Sc3Ni4Ge2Si2 (Immm)

The starting structure is a calculated one from the Open Quantum Materials Database.

r2SCAN: meta-GGA DFT (our DFT code), gave the structure
PBEsol: plane-wave DFT (our DFT code), relaxed for itself
MACE-MPA-0: machine-learned potential, relaxed for itself
HSE06: hybrid DFT (our DFT code), at the r2SCAN geometry

Computing times, on virtual CPUs of a shared AMD EPYC server
Method | k-points | One run
r2SCAN (our DFT code) | 9×9×9 | 90 s on 2 CPUs
r2SCAN (VASP) | 9×9×9 | not given
PBEsol (our DFT code) | 9×9×9 | 1.8 min on 1 CPU
OFR2 (VASP) | 9×9×9 | not given
r2SCAN (our DFT code, second run) | 9×9×9 | 59 s on 2 CPUs
HSE06 (our DFT code) | 9×9×9 | 1.7 min on 16 CPUs
MACE-MPA-0 | n/a | under 1 s on 1 CPU
One run is the wall time to compute the 11-atom cell from scratch, at fixed geometry with those k-points, plus any analysis of its bands, orbitals and charges, which differs between methods.

The properties listed below are for a state with no moment on Ni. HSE06 tends to make a metal's bands too wide and its moments too large, so a GGA is often nearer to measurement. The density of states is a broadened average over interpolated bands, and can be 20% or more from the value at the Fermi level itself.

Property | r2SCAN | PBEsol | MACE-MPA-0 | HSE06
Formation energy (eV/atom) | −0.863 | −0.898 | −0.821 | n/a
Bulk modulus (GPa) | n/a | 147 | 133 | n/a
Density of states within 0.4 eV of E_F (states/eV per atom) | 0.48 | 0.52 | n/a | 0.31
Shear modulus (GPa) | n/a | 94 | 79 | n/a

At 0 K, PBEsol finds no imaginary vibration at the zone centre.

data_Sc3Ni4Ge2Si2
_symmetry_space_group_name_H-M 'Immm'
_symmetry_Int_Tables_number 71
_cell_length_a 3.831
_cell_length_b 6.484
_cell_length_c 12.784
_cell_angle_alpha 90
_cell_angle_beta 90
_cell_angle_gamma 90
loop_
_atom_site_label
_atom_site_fract_x
_atom_site_fract_y
_atom_site_fract_z
Si1 0 0 0.2194
Sc1 0 0 0
Sc2 0 0.5 0.1273
Ni1 0 0.3038 0.3184
Ge1 0 0.1967 0.5